Relaxed structures: In2B2As3Sb

Hydrostatic pressure was applied to In2B2As3Sb. The atoms and the lattice relaxed at each pressure.

In2B2As3Sb (Fmm2), relaxed in OFR2 (VASP):
{"group": "Fmm2", "cell": {"a": 7.619, "b": 7.705, "c": 11.709}, "sites": [["As", "4a", 0, 0, 0.156], ["As", "8b", 0.25, 0.25, 0.3489], ["B", "8c", 0, 0.2363, 0.253], ["In", "8d", 0.2353, 0, 0.9951], ["Sb", "4a", 0, 0, 0.6501]]}

In2B2As3Sb (Fmm2), at 0.5 GPa, relaxed in r2SCAN (VASP):
{"group": "Fmm2", "cell": {"a": 7.616, "b": 7.706, "c": 11.733}, "sites": [["As", "4a", 0, 0, 0.1566], ["As", "8b", 0.25, 0.25, 0.3487], ["B", "8c", 0, 0.2358, 0.253], ["In", "8d", 0.2348, 0, 0.995], ["Sb", "4a", 0, 0, 0.6501]]}

In2B2As3Sb (Fmm2), at 0.5 GPa, relaxed in PBEsol (VASP):
{"group": "Fmm2", "cell": {"a": 7.541, "b": 7.671, "c": 11.716}, "sites": [["As", "4a", 0, 0, 0.1578], ["As", "8b", 0.25, 0.25, 0.3477], ["B", "8c", 0, 0.236, 0.2532], ["In", "8d", 0.2343, 0, 0.9946], ["Sb", "4a", 0, 0, 0.6512]]}

In2B2As3Sb (Fmm2), at 0.5 GPa, relaxed in OFR2 (VASP):
{"group": "Fmm2", "cell": {"a": 7.598, "b": 7.686, "c": 11.69}, "sites": [["As", "4a", 0, 0, 0.1562], ["As", "8b", 0.25, 0.25, 0.3488], ["B", "8c", 0, 0.2363, 0.253], ["In", "8d", 0.2351, 0, 0.9951], ["Sb", "4a", 0, 0, 0.6501]]}

In2B2As3Sb (Fmm2), at 1 GPa, relaxed in r2SCAN (VASP):
{"group": "Fmm2", "cell": {"a": 7.596, "b": 7.686, "c": 11.718}, "sites": [["As", "4a", 0, 0, 0.1566], ["As", "8b", 0.25, 0.25, 0.3486], ["B", "8c", 0, 0.2357, 0.253], ["In", "8d", 0.2349, 0, 0.995], ["Sb", "4a", 0, 0, 0.6502]]}

In2B2As3Sb (Fmm2), at 1 GPa, relaxed in PBEsol (VASP):
{"group": "Fmm2", "cell": {"a": 7.521, "b": 7.654, "c": 11.7}, "sites": [["As", "4a", 0, 0, 0.1579], ["As", "8b", 0.25, 0.25, 0.3477], ["B", "8c", 0, 0.236, 0.2532], ["In", "8d", 0.2342, 0, 0.9945], ["Sb", "4a", 0, 0, 0.6513]]}

In2B2As3Sb (Fmm2), at 1 GPa, relaxed in OFR2 (VASP):
{"group": "Fmm2", "cell": {"a": 7.578, "b": 7.67, "c": 11.672}, "sites": [["As", "4a", 0, 0, 0.1562], ["As", "8b", 0.25, 0.25, 0.3488], ["B", "8c", 0, 0.2363, 0.253], ["In", "8d", 0.235, 0, 0.995], ["Sb", "4a", 0, 0, 0.6501]]}

In2B2As3Sb (Fmm2), at 2 GPa, relaxed in r2SCAN (VASP):
{"group": "Fmm2", "cell": {"a": 7.56, "b": 7.654, "c": 11.683}, "sites": [["As", "4a", 0, 0, 0.1568], ["As", "8b", 0.25, 0.25, 0.3485], ["B", "8c", 0, 0.2358, 0.2531], ["In", "8d", 0.2346, 0, 0.995], ["Sb", "4a", 0, 0, 0.6502]]}

In2B2As3Sb (Fmm2), at 2 GPa, relaxed in PBEsol (VASP) (doubtful: it relaxed to a cell whose proportions differ from the given one's by over 8%):
{"group": "Fmm2", "cell": {"a": 6.989, "b": 7.764, "c": 12.153}, "sites": [["As", "4a", 0, 0, 0.1669], ["As", "8b", 0.25, 0.25, 0.3475], ["B", "8c", 0, 0.2359, 0.2541], ["In", "8d", 0.2289, 0, 0.9875], ["Sb", "4a", 0, 0, 0.6549]]}

In2B2As3Sb (Fmm2), at 2 GPa, relaxed in OFR2 (VASP):
{"group": "Fmm2", "cell": {"a": 7.538, "b": 7.635, "c": 11.64}, "sites": [["As", "4a", 0, 0, 0.1563], ["As", "8b", 0.25, 0.25, 0.3486], ["B", "8c", 0, 0.2362, 0.2531], ["In", "8d", 0.235, 0, 0.995], ["Sb", "4a", 0, 0, 0.6503]]}
